Relaxed structures: AlBN2

In AlBN2, every B atom was replaced by Ga or In. Each began in the structure of AlBN2, and the atoms and the lattice relaxed within its symmetry.

AlBN2 (Pmn21), relaxed in MS-B86bl (VASP):
{"group": "Pmn2_1", "cell": {"a": 2.841, "b": 5.052, "c": 4.533}, "sites": [["Al", "2a", 0, 0.0955, 0.4946], ["B", "2a", 0, 0.4171, 0.9964], ["N", "2a", 0, 0.1207, 0.9044], ["N", "2a", 0, 0.4471, 0.3546]]}

AlGaN2 (Pmn21), relaxed in MS-B86bl (VASP):
{"group": "Pmn2_1", "cell": {"a": 3.159, "b": 5.458, "c": 5.112}, "sites": [["Al", "2a", 0, 0.0817, 0.497], ["Ga", "2a", 0, 0.4135, 0.0001], ["N", "2a", 0, 0.0744, 0.8711], ["N", "2a", 0, 0.4107, 0.3819]]}

AlInN2 (Pmn21), relaxed in MS-B86bl (VASP):
{"group": "Pmn2_1", "cell": {"a": 3.313, "b": 5.892, "c": 5.316}, "sites": [["Al", "2a", 0, 0.08, 0.4955], ["In", "2a", 0, 0.4006, 0.9941], ["N", "2a", 0, 0.0491, 0.8591], ["N", "2a", 0, 0.3868, 0.4013]]}
